Computed properties of La2YLuO6 (P-6m2)

This crystal was modelled from LaYO3 (P3; itself made from La2O3 by substitution) by replacing 50% of the Y by Lu in an ordered pattern.

Method
The geometry is from r2SCAN (our DFT code, 500 eV cutoff) under symmetry constraints. Values from the hybrid HSE06 (VASP) and PBEsol (our DFT code) follow a separate relaxation.

Computing times, on virtual CPUs of a shared AMD EPYC server
Method | k-points | One run
r2SCAN (our DFT code) | 5×5×4 | 36 s on 1 CPU
PBEsol (our DFT code) | 5×5×4 | 27 s on 1 CPU
r2SCAN+D3(BJ) (our DFT code) | 5×5×4 | 20 s on 1 CPU
MS0 (VASP) | 5×5×4 | not given
PBE0 (VASP) | 3×3×3 | not given
HSE06 (VASP) | 3×3×3 | not given
One run is the wall time to compute the 10-atom cell from scratch, at fixed geometry with those k-points, plus any analysis of its bands, orbitals and charges, which differs between methods. Semilocal runs correct the energies, forces and stresses of PBE0 (VASP) and HSE06 (VASP) for a coarse k-mesh, and a single run's time leaves them out.

The HSE06 k-mesh is coarse, which can put its gap about 0.05 eV off.

Structure
The crystal is hexagonal (P-6m2). Its primitive cell in fractional coordinates:
a, b, c = 6.129, 6.129, 6.25 Å; α, β, γ = 90°, 90°, 120°
O 0.509 0.491 0.0026
O 0.509 0.491 0.4974
O 0.9819 0.491 0.0026
O 0.9819 0.491 0.4974
O 0.509 0.0181 0.0026
O 0.509 0.0181 0.4974
Lu 0.6667 0.3333 0.25
Y 0.6667 0.3333 0.75
La 0.3333 0.6667 0.25
La 0.3333 0.6667 0.75

La has 6 O at 2.42 to 2.44 Å; Y has 6 O at 2.30 Å; Lu has 6 O at 2.28 Å.

Stability
At 0 K, r2SCAN finds no imaginary vibration at the zone centre.

Properties
Property | Method and value
Band gap (eV) | r2SCAN gives 2.24, HSE06 gives 3.19, PBEsol gives 1.77
Formation energy (eV/atom) | r2SCAN gives −3.495, HSE06 gives −3.423, PBEsol gives −3.288
Volume per atom (Å³) | r2SCAN gives 20.33, HSE06 gives 20.24, PBEsol gives 19.92
Mean static permittivity | r2SCAN gives 13.9, PBEsol gives 14.6
Bulk modulus (GPa) | PBEsol gives 108
Harmonic-mean electron mass (m_e) | r2SCAN gives 0.545, HSE06 gives 0.514, PBEsol gives 0.516

In r2SCAN the gap is direct in this ordered cell; the valence edge is mainly O p.